Relaxed structures: TiCu2

In TiCu2, one Ti atom in 8 was replaced by Mg or Sc. All runs used one cell of 24 atoms, in which the atoms and the lattice relaxed.

TiCu2 (Fd-3m), spin-polarized, relaxed in r2SCAN+rVV10:
{"group": "Fd-3m", "origin": 2, "cell": {"a": 6.841}, "sites": [["Cu", "16d", 0, 0, 0.5], ["Ti", "8a", 0.125, 0.125, 0.125]]}

Mg substituting for Ti in TiCu2 (Fd-3m), 1 in 8, spin-polarized, relaxed in r2SCAN:
{"group": "P-43m", "cell": {"a": 6.874}, "sites": [["Cu", "4e", 0.3748, 0.3748, 0.6252], ["Cu", "12i", 0.1251, 0.1251, 0.625], ["Mg", "1a", 0, 0, 0], ["Ti", "3c", 0, 0.5, 0.5], ["Ti", "4e", 0.2557, 0.2557, 0.2557]]}

Mg substituting for Ti in TiCu2 (Fd-3m), 1 in 8, spin-polarized, relaxed in PBEsol:
{"group": "P-43m", "cell": {"a": 6.827}, "sites": [["Cu", "4e", 0.375, 0.375, 0.625], ["Cu", "12i", 0.1256, 0.1256, 0.6238], ["Mg", "1a", 0, 0, 0], ["Ti", "3c", 0, 0.5, 0.5], ["Ti", "4e", 0.2542, 0.2542, 0.2542]]}

Mg substituting for Ti in TiCu2 (Fd-3m), 1 in 8, spin-polarized, relaxed in r2SCAN+rVV10:
{"group": "P-43m", "cell": {"a": 6.849}, "sites": [["Cu", "4e", 0.3748, 0.3748, 0.6252], ["Cu", "12i", 0.1251, 0.1251, 0.625], ["Mg", "1a", 0, 0, 0], ["Ti", "3c", 0, 0.5, 0.5], ["Ti", "4e", 0.2552, 0.2552, 0.2552]]}

Sc substituting for Ti in TiCu2 (Fd-3m), 1 in 8, spin-polarized, relaxed in r2SCAN:
{"group": "P-43m", "cell": {"a": 6.899}, "sites": [["Cu", "4e", 0.3745, 0.3745, 0.6255], ["Cu", "12i", 0.1249, 0.1249, 0.6243], ["Sc", "1a", 0, 0, 0], ["Ti", "3c", 0, 0.5, 0.5], ["Ti", "4e", 0.26, 0.26, 0.26]]}

Sc substituting for Ti in TiCu2 (Fd-3m), 1 in 8, spin-polarized, relaxed in PBEsol:
{"group": "P-43m", "cell": {"a": 6.849}, "sites": [["Cu", "4e", 0.3747, 0.3747, 0.6253], ["Cu", "12i", 0.1251, 0.1251, 0.6242], ["Sc", "1a", 0, 0, 0], ["Ti", "3c", 0, 0.5, 0.5], ["Ti", "4e", 0.2599, 0.2599, 0.2599]]}

Sc substituting for Ti in TiCu2 (Fd-3m), 1 in 8, spin-polarized, relaxed in r2SCAN+rVV10:
{"group": "P-43m", "cell": {"a": 6.872}, "sites": [["Cu", "4e", 0.3745, 0.3745, 0.6255], ["Cu", "12i", 0.1249, 0.1249, 0.6244], ["Sc", "1a", 0, 0, 0], ["Ti", "3c", 0, 0.5, 0.5], ["Ti", "4e", 0.2598, 0.2598, 0.2598]]}
